Relaxed structures: GaSb

One point defect at a time was put into GaSb: Ga vacancy; Ga-on-Sb antisite; Ga interstitial. The perfect cell has 32 atoms. Its lattice was held, and the atoms relaxed.

A neutral Ga vacancy in GaSb (F-43m), 32-atom cell, relaxed in PBE:
{"group": "I-43m", "cell": {"a": 12.431}, "sites": [["Ga", "6b", 0, 0, 0.5], ["Ga", "24g", 0.0054, 0.2447, 0.2447], ["Sb", "8c", 0.1084, 0.1084, 0.1084], ["Sb", "24g", 0.126, 0.126, 0.6271]]}

A neutral Ga interstitial in GaSb (F-43m), 32-atom cell, relaxed in PBE:
{"group": "I-43m", "cell": {"a": 12.431}, "sites": [["Ga", "2a", 0, 0, 0], ["Ga", "8c", 0.1305, 0.1305, 0.1305], ["Ga", "24g", 0.1233, 0.375, 0.375], ["Sb", "8c", 0.2461, 0.2461, 0.7539], ["Sb", "12d", 0, 0.25, 0.5], ["Sb", "12e", 0, 0, 0.2532]]}
